Relaxed structures: In4AsN3

One point defect at a time was put into In4AsN3: As vacancy; As-on-In antisite. The perfect cell has 32 atoms. Its lattice was held, and the atoms relaxed.

A neutral As vacancy in In4AsN3 (P-43m), 32-atom cell, relaxed in PBE (VASP):
{"group": "I-43m", "cell": {"a": 10.668}, "sites": [["As", "6b", 0, 0, 0.5], ["In", "8c", 0.1226, 0.1226, 0.8774], ["In", "24g", 0.1365, 0.3605, 0.6395], ["N", "24g", 0.0006, 0.2447, 0.2447]]}

A neutral As-on-In antisite in In4AsN3 (P-43m), 32-atom cell, relaxed in PBE (VASP):
{"group": "R3m", "cell": {"a": 15.088, "c": 9.239}, "sites": [["As", "3a", 0, 0, 0.0311], ["As", "3a", 0, 0, 0.7701], ["As", "9b", 0.0019, 0.501, 0.7456], ["In", "9b", 0.002, 0.501, 0.0229], ["In", "9b", 0.0919, 0.1837, 0.6625], ["In", "9b", 0.1483, 0.0742, 0.3313], ["In", "18c", 0.0935, 0.4094, 0.652], ["N", "9b", 0.0823, 0.1647, 0.4229], ["N", "9b", 0.1407, 0.0704, 0.0849], ["N", "18c", 0.0003, 0.2508, 0.7461]]}
